Relaxed structures: NiAl

In NiAl, every Al atom was replaced by Sn or Pt. Each began in the structure of NiAl, and the atoms and the lattice relaxed within its symmetry.

NiAl (Pm-3m), relaxed in vdW-DF3-opt2 (Quantum ESPRESSO):
{"group": "Pm-3m", "cell": {"a": 2.874}, "sites": [["Al", "1b", 0.5, 0.5, 0.5], ["Ni", "1a", 0, 0, 0]]}

NiSn (Pm-3m), unstable to distortion according to a learned potential, relaxed in r2SCAN (our DFT code):
{"group": "Pm-3m", "cell": {"a": 3.165}, "sites": [["Ni", "1a", 0, 0, 0], ["Sn", "1b", 0.5, 0.5, 0.5]]}

NiSn (Pm-3m), unstable to distortion according to a learned potential, relaxed in LAK (VASP):
{"group": "Pm-3m", "cell": {"a": 3.219}, "sites": [["Ni", "1a", 0, 0, 0], ["Sn", "1b", 0.5, 0.5, 0.5]]}

NiSn (Pm-3m), unstable to distortion according to a learned potential, relaxed in HSE06 (our DFT code):
{"group": "Pm-3m", "cell": {"a": 3.161}, "sites": [["Ni", "1a", 0, 0, 0], ["Sn", "1b", 0.5, 0.5, 0.5]]}

NiSn (Pm-3m), unstable to distortion according to a learned potential, relaxed in HISS (our DFT code):
{"group": "Pm-3m", "cell": {"a": 3.138}, "sites": [["Ni", "1a", 0, 0, 0], ["Sn", "1b", 0.5, 0.5, 0.5]]}

NiPt (Pm-3m), unstable to distortion according to a learned potential, relaxed in r2SCAN (our DFT code):
{"group": "Pm-3m", "cell": {"a": 2.956}, "sites": [["Ni", "1a", 0, 0, 0], ["Pt", "1b", 0.5, 0.5, 0.5]]}

NiPt (Pm-3m), unstable to distortion according to a learned potential, relaxed in vdW-DF3-opt2 (Quantum ESPRESSO):
{"group": "Pm-3m", "cell": {"a": 2.956}, "sites": [["Ni", "1a", 0, 0, 0], ["Pt", "1b", 0.5, 0.5, 0.5]]}

NiPt (Pm-3m), unstable to distortion according to a learned potential, relaxed in LAK (VASP):
{"group": "Pm-3m", "cell": {"a": 3.005}, "sites": [["Ni", "1a", 0, 0, 0], ["Pt", "1b", 0.5, 0.5, 0.5]]}

NiPt (Pm-3m), unstable to distortion according to a learned potential, relaxed in HSE06 (our DFT code):
{"group": "Pm-3m", "cell": {"a": 2.949}, "sites": [["Ni", "1a", 0, 0, 0], ["Pt", "1b", 0.5, 0.5, 0.5]]}

NiPt (Pm-3m), unstable to distortion according to a learned potential, relaxed in HISS (our DFT code):
{"group": "Pm-3m", "cell": {"a": 2.937}, "sites": [["Ni", "1a", 0, 0, 0], ["Pt", "1b", 0.5, 0.5, 0.5]]}

NiPt (Pm-3m), held on the lattice of NiAl, spin-polarized, relaxed in r2SCAN (our DFT code):
{"group": "Pm-3m", "cell": {"a": 2.863}, "sites": [["Ni", "1a", 0, 0, 0], ["Pt", "1b", 0.5, 0.5, 0.5]]}

NiPt (Pm-3m), held on the lattice of NiAl, spin-polarized, relaxed in LDA (our DFT code):
{"group": "Pm-3m", "cell": {"a": 2.832}, "sites": [["Ni", "1a", 0, 0, 0], ["Pt", "1b", 0.5, 0.5, 0.5]]}

NiPt (Pm-3m), held on the lattice of NiAl, spin-polarized, relaxed in LAK (VASP):
{"group": "Pm-3m", "cell": {"a": 2.887}, "sites": [["Ni", "1a", 0, 0, 0], ["Pt", "1b", 0.5, 0.5, 0.5]]}

NiPt (Pm-3m), held on the lattice of NiAl, spin-polarized, relaxed in HSE06 (our DFT code):
{"group": "Pm-3m", "cell": {"a": 2.867}, "sites": [["Ni", "1a", 0, 0, 0], ["Pt", "1b", 0.5, 0.5, 0.5]]}

NiPt (Pm-3m), held on the lattice of NiAl, spin-polarized, relaxed in HISS (our DFT code):
{"group": "Pm-3m", "cell": {"a": 2.855}, "sites": [["Ni", "1a", 0, 0, 0], ["Pt", "1b", 0.5, 0.5, 0.5]]}
